Relaxed structures: SnC

The amount of N in SnC was varied, by putting it in place of one C atom (site 1 of 5) in cells of 30 and 10 atoms. In each cell the atoms and the lattice relaxed.

N substituting for C (site 1 of 5) in SnC (P3m1), 6.67% N, spin-polarized, relaxed in PBE (VASP):
{"group": "P31m", "cell": {"a": 6.237, "c": 14.712}, "sites": [["C", "1a", 0, 0, 0.5501], ["C", "2b", "1/3", "2/3", 0.5499], ["C", "2b", "1/3", "2/3", 0.9497], ["C", "3c", 0, 0.3334, 0.3501], ["C", "3c", 0, 0.6665, 0.7503], ["C", "3c", 0, 0.6673, 0.1501], ["N", "1a", 0, 0, 0.95], ["Sn", "1a", 0, 0, 0.3999], ["Sn", "1a", 0, 0, 0.7982], ["Sn", "2b", "1/3", "2/3", 0.3998], ["Sn", "2b", "1/3", "2/3", 0.7995], ["Sn", "3c", 0, 0.3334, 0.2004], ["Sn", "3c", 0, 0.6639, 0.001], ["Sn", "3c", 0, 0.6665, 0.5993]]}

N substituting for C (site 1 of 5) in SnC (P3m1), 20% N, spin-polarized, relaxed in PBE (VASP):
10
Lattice="1.8086 -3.1326 0 -3.6172 0 0 0 0 -14.7035" pbc="T T T"
C -1.809 -1.044 -12.488
Sn 0 -2.088 -11.76
C 0 -2.088 -9.548
Sn 0 0 -8.826
C 0 0 -6.613
Sn -1.809 -1.044 -5.895
C -1.809 -1.044 -3.663
Sn 0 0 -2.95
N 0 0 -0.747
Sn -1.809 -1.044 0
